Zr6In2N (Fm-3m)

This crystal was modelled from Ti6In2N (Fm-3m) by replacing Ti by Zr.

Structure relaxed by PBEsol in our DFT code. Relaxed separately: the hybrid HSE06 (our DFT code), the machine-learned potential PET-OMAD-S and r2SCAN (our DFT code).

Computing times, on virtual CPUs of a shared AMD EPYC server
Method | k-points | One run
PBEsol (our DFT code) | 7×7×7 | 19 s on 1 CPU
r2SCAN (our DFT code) | 7×7×7 | 26 s on 1 CPU
r2SCAN-L (VASP) | 7×7×7 | not given
HSE06 (our DFT code) | 7×7×7 | 40 s on 8 CPUs
HISS (our DFT code) | 7×7×7 | 36 s on 8 CPUs
PET-OMAD-S | n/a | under 1 s on 1 CPU
One run is the wall time to compute the 9-atom cell from scratch, at fixed geometry with those k-points, plus any analysis of its bands, orbitals and charges, which differs between methods.

HSE06 tends to make a metal's bands too wide and its moments too large, so a GGA is often nearer to measurement. The density of states is a broadened average over interpolated bands, and can be 20% or more from the value at the Fermi level itself.

Formation energy (eV/atom): PBEsol gives −0.637, HSE06 gives −0.616, PET-OMAD-S gives −0.671, r2SCAN gives −0.649
Volume per atom (Å³): PBEsol gives 19.66, HSE06 gives 20.16, PET-OMAD-S gives 19.54, r2SCAN gives 20.30
Bulk modulus (GPa): PBEsol gives 123, PET-OMAD-S gives 114
Density of states at E_F (states/eV per atom): PBEsol gives 1.16, HSE06 gives 0.93, r2SCAN gives 1.12
Shear modulus (GPa): PBEsol gives 26, PET-OMAD-S gives 42
Highest phonon at Γ (cm⁻¹): PBEsol gives 470, HSE06 gives 463, PET-OMAD-S gives 518

It has no band gap in PBEsol, and the states at the Fermi level are mainly Zr d. It has none in HSE06 or HISS either.

At 0 K, PBEsol finds no imaginary vibration in a supercell of 72 atoms.

The crystal is cubic (Fm-3m). Its primitive cell in extended XYZ format, in Å:
9
Lattice="0 4.4558 4.4558 4.4558 0 4.4558 4.4558 4.4558 0" pbc="T T T"
N 0 0 0
Zr 2.247 4.456 4.456
Zr 6.664 4.456 4.456
Zr 4.456 2.247 4.456
Zr 4.456 6.664 4.456
Zr 4.456 4.456 2.247
Zr 4.456 4.456 6.664
In 2.228 2.228 2.228
In 6.684 6.684 6.684